Relaxed structures: GaAlN2

The crystal structure of GaAlN2 was changed from Pmn21 to P-4m2 or P3m1. The composition was held, and the atoms and the lattice relaxed within each structure's symmetry.

GaAlN2 (Pmn21), relaxed in PBEsol (VASP):
{"group": "Pmn2_1", "cell": {"a": 3.146, "b": 5.447, "c": 5.093}, "sites": [["Al", "2a", 0, 0.4188, 0.5023], ["Ga", "2a", 0, 0.0855, 0.0013], ["N", "2a", 0, 0.0901, 0.6187], ["N", "2a", 0, 0.4244, 0.1277]]}

GaAlN2 (Pmn21), relaxed in r2SCAN (GPAW):
{"group": "Pmn2_1", "cell": {"a": 3.161, "b": 5.48, "c": 5.109}, "sites": [["Al", "2a", 0, 0.4193, 0.5022], ["Ga", "2a", 0, 0.0865, 0.0019], ["N", "2a", 0, 0.0933, 0.617], ["N", "2a", 0, 0.4271, 0.1289]]}

GaAlN2 (P-4m2), relaxed in r2SCAN (GPAW):
{"group": "P-4m2", "cell": {"a": 3.155, "c": 4.447}, "sites": [["Al", "1c", 0.5, 0.5, 0.5], ["Ga", "1a", 0, 0, 0], ["N", "2g", 0, 0.5, 0.2639]]}
